Computed properties of C7H6N4O (P-1)

C7H6N4O was derived from C7H6N4S (P-1) by replacing S by O.

r2SCAN+D3(BJ): meta-GGA DFT (our DFT code), gave the structure
HSE06+D3(BJ): hybrid DFT (our DFT code), at the r2SCAN+D3(BJ) geometry

Computing times, on virtual CPUs of a shared AMD EPYC server
Method | k-points | One run
r2SCAN+D3(BJ) (our DFT code) | 6×3×2 | 65 s on 1 CPU
r2SCAN+D3(BJ) (VASP) | 6×3×2 | not given
r2SCAN+rVV10 (our DFT code) | 6×3×2 | 42 s on 1 CPU
MVS (VASP) | 6×3×2 | not given
DD-r2SCANH (our DFT code) | 3×2×1 | 73 s on 1 CPU
HSE06+D3(BJ) (our DFT code) | 5×2×2 | 56 s on 2 CPUs
One run is the wall time to compute the 36-atom cell from scratch, at fixed geometry with those k-points, plus any analysis of its bands, orbitals and charges, which differs between methods. One run of DD-r2SCANH (our DFT code) leaves out the run for its permittivity. Semilocal runs correct the energies, forces and stresses of HSE06+D3(BJ) (our DFT code) for a coarse k-mesh, and a single run's time leaves them out.

The cell's proportions changed by 24% as it relaxed. The formation energy's elemental references include diamond-cubic C. The HSE06+D3(BJ) k-mesh is coarse, which can put its gap about 0.05 eV off.

data_C7H6N4O
_symmetry_space_group_name_H-M 'P-1'
_symmetry_Int_Tables_number 2
_cell_length_a 4.085
_cell_length_b 7.958
_cell_length_c 11.795
_cell_angle_alpha 96.37
_cell_angle_beta 90.76
_cell_angle_gamma 104.33
loop_
_atom_site_label
_atom_site_fract_x
_atom_site_fract_y
_atom_site_fract_z
H1 0.3741 0.6718 0.2392
H2 0.0346 0.3606 0.8236
H3 0.2474 0.5277 0.1122
H4 0.3011 0.357 0.5609
H5 0.2549 0.1349 0.5069
H6 0.0911 0.7993 0.4278
C1 0.3849 0.1737 0.0611
C2 0.5252 0.1628 0.1683
C3 0.7805 0.2721 0.2374
C4 0.0411 0.429 0.2638
C5 0.7768 0.1809 0.3345
C6 0.1635 0.5748 0.1946
C7 0.1259 0.2397 0.5197
N1 0.2719 0.1884 0.9733
N2 0.5474 0.0301 0.3276
N3 0.0158 0.2792 0.4109
N4 0.176 0.4285 0.3663
O1 0.3857 0.02 0.2212

Method | Band gap (eV) | Formation energy (eV/atom) | Volume per atom (Å³) | Harmonic-mean hole mass (m_e)
r2SCAN+D3(BJ) | 2.22 | 0.075 | 10.25 | n/a
HSE06+D3(BJ) | 2.97 | n/a | n/a | 4.63

In r2SCAN+D3(BJ) the gap is indirect; the valence edge is mainly N p and C p; the conduction edge is mainly N p and C p. The hybrid DD-r2SCANH in our DFT code disagrees on the band gap, giving 4.52 eV. The machine-learned potential MACE-MPA-0+D3(BJ) has no result, as it relaxes the crystal to another structure.

At 0 K, rVV10 in our DFT code finds almost no stiffness against one strain. In r2SCAN+D3(BJ) it is unstable against its elements.